Relaxed structures: Ca2YAu2AgIn3

Films of Ca2YAu2AgIn3 with (010) faces were cut to different thicknesses. Each has the bulk's composition, and bare surfaces. Indices refer to the conventional cell of the ordered crystal (Amm2). On the hexagonal axes of the simpler crystal in which Ca and Y aren't told apart, (010) is of the type {10-10}. The in-plane lattice was held at the bulk's, and all atoms relaxed.

Ca2YAu2AgIn3 (Amm2), relaxed in PBEsol:
{"group": "Amm2", "cell": {"a": 3.84, "b": 13.529, "c": 7.859}, "sites": [["Ag", "2a", 0, 0, 0.7955], ["Au", "4e", 0.5, 0.1641, 0.2999], ["Ca", "4d", 0, 0.2024, 0.9998], ["In", "2b", 0.5, 0, 0.0594], ["In", "4e", 0.5, 0.1324, 0.6661], ["Y", "2a", 0, 0, 0.3908]]}

The (010) surface of Ca2YAu2AgIn3 (Amm2), 6.8 Å film, relaxed in r2SCAN:
9
Lattice="7.9273 0 0 0 3.88 0 0 0 18.4768" pbc="T T F"
Ca 3.923 0 6.587
Au 1.521 1.94 7.18
In 6.618 1.94 7.272
Y 0.853 0 9.238
Ag 5.679 0 9.238
In 3.611 1.94 9.238
In 6.618 1.94 11.205
Au 1.521 1.94 11.297
Ca 3.923 0 11.89

The (010) surface of Ca2YAu2AgIn3 (Amm2), 6.8 Å film, relaxed in PBEsol:
9
Lattice="7.8593 0 0 0 3.8406 0 0 0 18.4768" pbc="T T F"
Ca 3.878 0 6.61
Au 1.512 1.92 7.19
In 6.564 1.92 7.302
Y 0.859 0 9.238
Ag 5.627 0 9.238
In 3.58 1.92 9.238
In 6.564 1.92 11.175
Au 1.512 1.92 11.287
Ca 3.878 0 11.867

The (010) surface of Ca2YAu2AgIn3 (Amm2), 13.5 Å film, relaxed in r2SCAN:
18
Lattice="7.9273 0 0 0 3.88 0 0 0 25.2401" pbc="T T F"
Ca 3.912 0 6.542
Au 1.496 1.94 7.169
In 6.599 1.94 7.223
Ag 5.629 0 9.196
In 3.558 1.94 9.249
Y 0.86 0 9.263
In 6.617 1.94 10.996
Au 1.605 1.94 11.446
Ca 3.993 0 11.981
Ca 0.029 0 13.259
Au 5.568 1.94 13.795
In 2.653 1.94 14.244
Ag 1.665 0 16.044
Y 4.824 0 15.977
In 7.522 1.94 15.992
In 2.636 1.94 18.017
Au 5.46 1.94 18.071
Ca 7.876 0 18.698

The (010) surface of Ca2YAu2AgIn3 (Amm2), 13.5 Å film, relaxed in PBEsol:
18
Lattice="7.8593 0 0 0 3.8406 0 0 0 25.2401" pbc="T T F"
Ca 3.852 0 6.601
Au 1.485 1.92 7.211
In 6.54 1.92 7.291
Ag 5.58 0 9.228
Y 0.859 0 9.29
In 3.523 1.92 9.279
In 6.571 1.92 11.015
Au 1.598 1.92 11.463
Ca 3.967 0 11.98
Ca 0.037 0 13.26
Au 5.528 1.92 13.777
In 2.642 1.92 14.225
Y 4.788 0 15.95
Ag 1.651 0 16.012
In 7.453 1.92 15.961
In 2.611 1.92 17.95
Au 5.414 1.92 18.029
Ca 7.782 0 18.639

The (010) surface of Ca2YAu2AgIn3 (Amm2), 20.3 Å film, relaxed in r2SCAN:
27
Lattice="7.9273 0 0 0 3.88 0 0 0 32.0034" pbc="T T F"
Ca 3.894 0 6.515
Au 1.472 1.94 7.138
In 6.576 1.94 7.179
Y 0.852 0 9.237
Ag 5.621 0 9.177
In 3.547 1.94 9.218
In 6.617 1.94 10.982
Au 1.602 1.94 11.418
Ca 3.988 0 11.958
Ca 0.024 0 13.245
Au 5.568 1.94 13.769
In 2.667 1.94 14.206
Ag 1.645 0 16.002
Y 4.854 0 16.002
In 7.487 1.94 16.002
In 2.667 1.94 17.798
Au 5.568 1.94 18.234
Ca 0.024 0 18.759
Ca 3.988 0 20.046
Au 1.602 1.94 20.586
In 6.617 1.94 21.022
Y 0.852 0 22.766
Ag 5.621 0 22.827
In 3.547 1.94 22.785
In 6.576 1.94 24.824
Au 1.472 1.94 24.866
Ca 3.894 0 25.488

The (010) surface of Ca2YAu2AgIn3 (Amm2), 20.3 Å film, relaxed in PBEsol:
27
Lattice="7.8593 0 0 0 3.8406 0 0 0 32.0034" pbc="T T F"
Ca 3.837 0 6.609
Au 1.465 1.92 7.216
In 6.519 1.92 7.286
Ag 5.57 0 9.242
Y 0.85 0 9.298
In 3.511 1.92 9.287
In 6.566 1.92 11.032
Au 1.592 1.92 11.469
Ca 3.96 0 11.995
Ca 0.025 0 13.277
Au 5.523 1.92 13.791
In 2.649 1.92 14.221
Ag 1.632 0 16.002
Y 4.81 0 16.002
In 7.42 1.92 16.002
In 2.649 1.92 17.782
Au 5.523 1.92 18.212
Ca 0.025 0 18.726
Ca 3.96 0 20.009
Au 1.592 1.92 20.534
In 6.566 1.92 20.971
Y 0.85 0 22.706
In 3.511 1.92 22.716
Ag 5.57 0 22.762
In 6.519 1.92 24.717
Au 1.465 1.92 24.788
Ca 3.837 0 25.394
